Crystal record: PbSrHf2O6 (P-6m2)

This crystal was derived from BaSrPt2O6 (P-6m2; itself made from BaNiO3 by substitution) by replacing Ba by Pb, then replacing Pt by Hf.

How was it computed?
r2SCAN: meta-GGA DFT (VASP), gave the structure
HSE06: hybrid DFT (VASP), at the r2SCAN geometry
PBEsol: plane-wave DFT (VASP), relaxed for itself
SevenNet-l3i5: machine-learned potential, relaxed for itself

Computing times, on virtual CPUs of a shared AMD EPYC server
Method | k-points | One run
r2SCAN (VASP) | 7×7×6 | 4.2 min on 2 CPUs
PBEsol (VASP) | 7×7×6 | 3.3 min on 1 CPU
LAK (VASP) | 7×7×6 | 3 min on 4 CPUs
HSE06 (VASP) | 4×4×3 | 5.7 min on 16 CPUs
SevenNet-l3i5 | n/a | under 1 s on 1 CPU
One run is the wall time to compute the 10-atom cell from scratch, at fixed geometry with those k-points, plus any analysis of its bands, orbitals and charges, which differs between methods.

A machine-learned potential finds that this structure, once disturbed, distorts and gains at least 199 meV per atom. Spin-orbit coupling is left out of the properties listed below, though the crystal holds Pb.

Where are the atoms?
The crystal is hexagonal, P-6m2 (No. 187), with a = 5.687 Å, c = 5.485 Å. Its sites are O 3k (0.3150, 0.1575, 1/2), 3j (0.1584, 0.3168, 0); Sr 1d (1/3, 2/3, 1/2); Pb 1e (2/3, 1/3, 0); Hf 2g (0, 0, 0.250).

What does the calculation predict?
Property | Method and value
Band gap (eV) | r2SCAN gives 3.08, HSE06 gives 3.92, PBEsol gives 2.50
Formation energy (eV/atom) | r2SCAN gives −2.819, PBEsol gives −2.624, SevenNet-l3i5 gives −2.560
Volume per atom (Å³) | r2SCAN gives 15.36, PBEsol gives 15.09, SevenNet-l3i5 gives 15.85
Harmonic-mean electron mass (m_e) | r2SCAN gives 0.511, PBEsol gives 0.488

In r2SCAN the gap is indirect; the valence edge is mainly O p; the conduction edge is mainly Pb p and Hf d.

What is known of its stability?
At 0 K, SevenNet-l3i5 finds it unstable, with imaginary vibration at the zone centre (down to 176i cm⁻¹).